Relaxed structures: GeSb2Se2Te2

One point defect at a time was put into GeSb2Se2Te2: Ge vacancy; Te vacancy (3-fold site). The perfect cell has 28 atoms. Its lattice was held, and the atoms relaxed.

A neutral Ge vacancy in GeSb2Se2Te2 (R3m), 28-atom cell, spin-polarized, relaxed in rev-vdW-DF2 (VASP):
{"group": "R3m", "cell": {"a": 8.322, "c": 39.892}, "sites": [["Ge", "9b", 0.014, 0.507, 0.4327], ["Sb", "3a", 0, 0, 0.0049], ["Sb", "3a", 0, 0, 0.5678], ["Sb", "9b", 0.0041, 0.502, 0.0064], ["Sb", "9b", 0.005, 0.5025, 0.5685], ["Se", "3a", 0, 0, 0.7115], ["Se", "3a", 0, 0, 0.8621], ["Se", "9b", 0.1668, 0.3336, 0.0445], ["Se", "9b", 0.1674, 0.3347, 0.197], ["Te", "3a", 0, 0, 0.132], ["Te", "3a", 0, 0, 0.2878], ["Te", "9b", 0.0001, 0.5, 0.2878], ["Te", "9b", 0.0133, 0.5067, 0.1316]]}
